Relaxed structures: CdZn4Se3Te2

In CdZn4Se3Te2, every Cd atom was replaced by Mg, Hg or Pb. Each began in the structure of CdZn4Se3Te2, and the atoms and the lattice relaxed within its symmetry.

PbZn4Se3Te2 (R3m), held on the lattice of CdZn4Se3Te2, relaxed in PBEsol (VASP):
{"group": "R3m", "cell": {"a": 4.156, "c": 51.449}, "sites": [["Pb", "3a", 0, 0, 0.9979], ["Se", "3a", 0, 0, 0.1492], ["Se", "3a", 0, 0, 0.5401], ["Se", "3a", 0, 0, 0.7581], ["Te", "3a", 0, 0, 0.3647], ["Te", "3a", 0, 0, 0.9368], ["Zn", "3a", 0, 0, 0.1963], ["Zn", "3a", 0, 0, 0.415], ["Zn", "3a", 0, 0, 0.5867], ["Zn", "3a", 0, 0, 0.8051]]}
